Relaxed structures: In5N2As3

In In5N2As3, one As atom in 9 (site 1 of 2) was replaced by P, S or Sn. All runs used one cell of 30 atoms, in which the atoms and the lattice relaxed.

In5N2As3 (Imm2), relaxed in HSE06:
{"group": "Imm2", "cell": {"a": 3.963, "b": 20.395, "c": 5.516}, "sites": [["As", "2b", 0, 0.5, 0.9998], ["As", "4d", 0, 0.1151, 0.0044], ["In", "2a", 0, 0, 0.2029], ["In", "4d", 0, 0.2162, 0.3046], ["In", "4d", 0, 0.3829, 0.2039], ["N", "4d", 0, 0.2896, 0.0108]]}

P substituting for As (site 1 of 2) in In5N2As3 (Imm2), 1 in 9, relaxed in r2SCAN:
30
Lattice="-3.9654 0.0006 5.5058 -7.9311 -0.0004 -5.5059 1.9828 -10.1905 -2.7538" pbc="T T T"
In -5.988 -7.807 -7.098
P -7.933 -7.838 -5.493
As -3.968 -7.845 -5.486
N -7.931 -4.3 -5.452
In -3.955 -10.187 -4.386
In -7.941 -10.123 -4.419
In -7.929 -2.394 -4.382
In -7.935 -5.831 -3.856
In -3.959 -5.793 -3.823
As -5.959 -10.187 -2.774
As -9.906 -10.183 -2.75
As -1.979 -10.184 -2.737
N -9.916 -5.916 -2.697
N -5.953 -5.915 -2.711
N -1.975 -5.912 -2.685
As -9.913 -2.314 -2.721
As -5.942 -2.345 -2.728
In -5.944 -7.814 -1.634
In -1.948 -7.804 -1.59
In -9.907 -4.4 -1.085
In -5.952 -4.414 -1.083
In -1.985 -4.402 -1.074
As -3.962 -7.847 0.027
N -7.928 -4.293 0.054
N -3.969 -4.29 0.054
In -7.935 -2.382 1.11
In -3.964 -2.387 1.125
In -3.967 -5.787 1.682
As -5.955 -2.343 2.773
In -5.948 -0.002 3.879

P substituting for As (site 1 of 2) in In5N2As3 (Imm2), 1 in 9, relaxed in PBEsol (doubtful: it relaxed to a cell whose proportions differ from the given one's by over 8%):
30
Lattice="-3.94 0.0006 5.4932 -7.8816 -0.0005 -5.4944 1.97 -10.1572 -2.7476" pbc="T T T"
In -5.952 -7.778 -7.086
P -7.884 -7.805 -5.479
As -3.942 -7.814 -5.471
N -7.881 -4.291 -5.442
In -3.929 -10.154 -4.388
In -7.893 -10.084 -4.423
In -7.881 -2.389 -4.378
In -7.886 -5.81 -3.842
In -3.934 -5.771 -3.808
As -5.924 -10.156 -2.769
As -1.967 -10.151 -2.728
As -9.841 -10.15 -2.74
N -9.854 -5.891 -2.693
N -5.917 -5.891 -2.707
N -1.963 -5.888 -2.68
As -9.852 -2.307 -2.71
As -5.907 -2.343 -2.717
In -5.905 -7.787 -1.639
In -1.935 -7.776 -1.59
In -9.844 -4.389 -1.077
In -5.915 -4.406 -1.074
In -1.972 -4.392 -1.065
As -3.939 -7.817 0.031
N -7.878 -4.285 0.053
N -3.944 -4.283 0.052
In -7.885 -2.378 1.101
In -3.938 -2.383 1.115
In -3.942 -5.764 1.685
As -5.916 -2.34 2.77
In -5.908 -0.003 3.861

P substituting for As (site 1 of 2) in In5N2As3 (Imm2), 1 in 9, relaxed in HSE06:
30
Lattice="-3.9544 0.0005 5.5045 -7.9086 -0.0005 -5.5044 1.9772 -10.1719 -2.7532" pbc="T T T"
In -5.972 -7.79 -7.096
P -7.911 -7.822 -5.492
As -3.956 -7.831 -5.485
N -7.909 -4.292 -5.448
In -3.944 -10.169 -4.383
In -7.919 -10.102 -4.417
In -7.907 -2.392 -4.381
In -7.913 -5.82 -3.857
In -3.948 -5.783 -3.825
As -5.943 -10.169 -2.774
As -9.877 -10.164 -2.749
As -1.973 -10.165 -2.736
N -9.889 -5.905 -2.693
N -5.937 -5.904 -2.707
N -1.969 -5.901 -2.682
As -9.886 -2.308 -2.72
As -5.926 -2.341 -2.727
In -5.926 -7.798 -1.634
In -1.942 -7.788 -1.59
In -9.879 -4.392 -1.087
In -5.936 -4.407 -1.085
In -1.979 -4.395 -1.076
As -3.95 -7.833 0.028
N -7.906 -4.286 0.056
N -3.957 -4.284 0.057
In -7.913 -2.381 1.109
In -3.952 -2.386 1.123
In -3.956 -5.776 1.679
As -5.938 -2.339 2.772
In -5.931 -0.003 3.88

S substituting for As (site 1 of 2) in In5N2As3 (Imm2), 1 in 9, relaxed in r2SCAN:
30
Lattice="-3.9748 0.0054 5.5252 -7.9458 -0.0048 -5.5225 1.9879 -10.2058 -2.7723" pbc="T T T"
In -5.949 -7.833 -7.169
S -7.95 -7.871 -5.521
As -3.992 -7.852 -5.488
N -7.948 -4.332 -5.469
In -7.947 -10.199 -4.376
In -3.958 -10.204 -4.406
In -7.936 -2.407 -4.401
In -7.947 -5.766 -3.811
In -3.972 -5.78 -3.829
As -5.949 -10.172 -2.777
As 1.951 -10.195 -2.791
N -9.944 -5.932 -2.7
N -5.973 -5.915 -2.722
N -1.959 -5.927 -2.691
As -9.93 -2.327 -2.745
As -5.954 -2.339 -2.74
In -1.995 -7.834 -1.67
In -5.961 -7.798 -1.62
In -9.924 -4.41 -1.071
In -5.964 -4.408 -1.079
In -1.993 -4.417 -1.072
As -3.944 -7.847 0.02
N -3.976 -4.3 0.048
As -3.944 -0.007 -0.003
N -7.943 -4.294 0.055
In -7.958 -2.381 1.111
In -3.974 -2.401 1.125
In -3.975 -5.779 1.687
As -5.969 -2.359 2.765
In -5.975 -0.009 3.835

S substituting for As (site 1 of 2) in In5N2As3 (Imm2), 1 in 9, relaxed in PBEsol (doubtful: it relaxed to a cell whose proportions differ from the given one's by over 8%):
30
Lattice="-3.9521 0.0053 5.5027 -7.8985 -0.0049 -5.4986 1.9764 -10.177 -2.7609" pbc="T T T"
In -5.919 -7.809 -7.137
S -7.904 -7.839 -5.489
As -3.966 -7.825 -5.459
N -7.9 -4.326 -5.45
In -7.902 -10.158 -4.36
In -3.932 -10.175 -4.394
In -7.889 -2.404 -4.387
In -7.902 -5.751 -3.793
In -3.947 -5.761 -3.805
As 1.932 -10.168 -2.776
As -5.91 -10.144 -2.758
N -9.885 -5.911 -2.689
N -5.938 -5.893 -2.713
N -1.948 -5.905 -2.682
As -9.87 -2.319 -2.725
As -5.918 -2.338 -2.722
In -1.979 -7.811 -1.665
In -5.924 -7.772 -1.616
In -9.866 -4.399 -1.064
In -5.931 -4.4 -1.07
In -1.981 -4.407 -1.062
As -3.919 -7.818 0.027
N -3.953 -4.295 0.044
As -3.916 -0.01 0
N -7.897 -4.29 0.053
In -7.914 -2.378 1.098
In -3.948 -2.399 1.115
In -3.952 -5.758 1.687
As -5.935 -2.361 2.754
In -5.941 -0.012 3.803

S substituting for As (site 1 of 2) in In5N2As3 (Imm2), 1 in 9, relaxed in HSE06:
30
Lattice="-3.9633 0.0057 5.5274 -7.9231 -0.0051 -5.5248 1.9822 -10.191 -2.7739" pbc="T T T"
In -5.933 -7.819 -7.172
As -3.981 -7.842 -5.491
N -7.925 -4.327 -5.468
In -7.924 -10.181 -4.379
In -3.947 -10.19 -4.407
In -7.914 -2.405 -4.405
In -7.924 -5.754 -3.814
In -3.962 -5.772 -3.834
As -5.932 -10.159 -2.778
As 1.945 -10.179 -2.794
N -9.915 -5.924 -2.698
N -5.957 -5.907 -2.72
N -1.953 -5.919 -2.689
As -9.901 -2.321 -2.747
As -5.938 -2.336 -2.742
In -1.988 -7.821 -1.67
In -5.944 -7.785 -1.622
In -9.895 -4.404 -1.074
In -5.947 -4.403 -1.081
In -1.987 -4.412 -1.075
S -0.004 -7.857 0
As -3.932 -7.835 0.02
As -3.933 -0.007 -0.003
N -7.92 -4.289 0.057
N -3.965 -4.294 0.051
In -7.935 -2.382 1.111
In -3.962 -2.4 1.124
In -3.963 -5.769 1.686
As -5.951 -2.355 2.766
In -5.958 -0.009 3.837

Sn substituting for As (site 1 of 2) in In5N2As3 (Imm2), 1 in 9, relaxed in r2SCAN:
30
Lattice="-3.9143 -0.0088 5.6167 -7.8335 0.0128 -5.6201 1.9606 -10.298 -2.7899" pbc="T T T"
As -3.999 -7.915 -5.571
As -7.835 -0.031 -5.616
Sn -7.803 -7.996 -5.472
N -7.838 -4.29 -5.534
In -3.967 -10.291 -4.474
In -7.846 -2.397 -4.454
In -7.82 -5.766 -3.858
In -3.941 -5.807 -3.896
As -1.963 -10.294 -2.846
N -1.971 -5.918 -2.786
As -9.8 -2.473 -2.776
As -5.892 -2.361 -2.757
N -9.801 -5.911 -2.744
N -5.849 -5.928 -2.674
In -9.787 -7.88 -1.836
In -1.928 -7.862 -1.802
In -5.885 -7.861 -1.636
In -9.755 -0.184 -1.633
In -9.815 -4.479 -1.061
In -5.868 -4.421 -1.066
In -1.941 -4.446 -1.1
As -3.845 -7.922 0.031
N -7.846 -4.322 0.085
N -3.9 -4.305 0.064
As -7.819 -0.013 0.079
In -3.906 -2.386 1.134
In -7.833 -2.422 1.185
In -3.902 -5.802 1.694
As -5.854 -2.381 2.841
In -5.849 -0.009 3.909

Sn substituting for As (site 1 of 2) in In5N2As3 (Imm2), 1 in 9, relaxed in PBEsol (doubtful: it relaxed to a cell whose proportions differ from the given one's by over 8%):
30
Lattice="-3.8778 -0.0075 5.6093 -7.7616 0.012 -5.6134 1.9427 -10.2705 -2.7882" pbc="T T T"
As -4.002 -7.883 -5.562
N -7.765 -4.289 -5.526
Sn -7.712 -7.977 -5.439
In -3.942 -10.253 -4.478
In -7.774 -2.394 -4.461
In -3.908 -5.791 -3.88
In -7.745 -5.739 -3.841
As -1.94 -10.261 -2.853
N -1.947 -5.896 -2.783
As -9.712 -2.493 -2.773
N -9.712 -5.889 -2.743
N -5.802 -5.904 -2.663
As -5.846 -2.351 -2.741
In -9.715 -7.865 -1.871
In -1.879 -7.838 -1.809
In -5.841 -7.83 -1.621
In -9.647 -0.207 -1.648
In -5.819 -4.407 -1.057
In -1.921 -4.441 -1.095
In -9.722 -4.485 -1.046
As -3.788 -7.888 0.026
As 0.001 -0.05 -0.011
N -7.777 -4.315 0.092
N -3.863 -4.292 0.059
As -7.748 -0.008 0.1
In -3.852 -10.273 1.085
In -3.869 -2.372 1.112
In -7.765 -2.418 1.183
In -3.866 -5.774 1.691
As -5.793 -2.38 2.84

Sn substituting for As (site 1 of 2) in In5N2As3 (Imm2), 1 in 9, relaxed in HSE06:
30
Lattice="-3.8976 -0.0084 5.6192 -7.8001 0.0122 -5.6224 1.9521 -10.2834 -2.7919" pbc="T T T"
As -4.002 -7.902 -5.573
Sn -7.766 -7.99 -5.458
N -7.804 -4.286 -5.534
In -3.956 -10.274 -4.474
In -7.813 -2.397 -4.457
In -7.787 -5.754 -3.858
In -3.926 -5.797 -3.897
As -1.951 -10.278 -2.856
N -1.959 -5.91 -2.787
As -9.759 -2.475 -2.777
As -5.869 -2.355 -2.755
N -9.762 -5.902 -2.743
N -5.826 -5.918 -2.669
In -9.756 -7.869 -1.853
In -1.905 -7.85 -1.814
In -5.864 -7.844 -1.629
In -9.71 -0.194 -1.628
In -9.773 -4.477 -1.06
In -5.845 -4.413 -1.068
In -1.93 -4.443 -1.103
As -3.814 -7.908 0.028
As -0.006 -0.046 0.001
N -7.814 -4.316 0.091
N -3.883 -4.297 0.064
As -7.785 -0.011 0.087
In -3.888 -2.382 1.128
In -7.8 -2.421 1.187
In -3.884 -5.787 1.69
As -5.826 -2.381 2.84
In -5.822 -0.009 3.901
